Relaxed structures: ZnO

In ZnO, one Zn atom in 16 was replaced by Li or Cu. All runs used one cell of 32 atoms, in which the atoms and the lattice relaxed.

Li substituting for Zn in ZnO (Fm-3m), 1 in 16, relaxed in PBEsol (VASP):
{"group": "Im-3m", "cell": {"a": 8.515}, "sites": [["Li", "2a", 0, 0, 0], ["O", "8c", 0.25, 0.25, 0.25], ["O", "12d", 0, 0.25, 0.5], ["O", "12e", 0, 0, 0.2546], ["Zn", "6b", 0, 0, 0.5], ["Zn", "24h", 0, 0.2475, 0.2475]]}

Cu substituting for Zn in ZnO (Fm-3m), 1 in 16, spin-polarized, relaxed in PBEsol (VASP):
{"group": "I4/mmm", "cell": {"a": 8.488, "c": 8.677}, "sites": [["Cu", "2b", 0, 0, 0.5], ["O", "4d", 0, 0.5, 0.25], ["O", "4e", 0, 0, 0.2292], ["O", "8f", 0.25, 0.25, 0.25], ["O", "8i", 0, 0.2595, 0], ["O", "8j", 0, 0.239, 0.5], ["Zn", "2a", 0, 0, 0], ["Zn", "4c", 0, 0.5, 0], ["Zn", "8h", 0.25, 0.25, 0], ["Zn", "16n", 0, 0.2487, 0.2503]]}
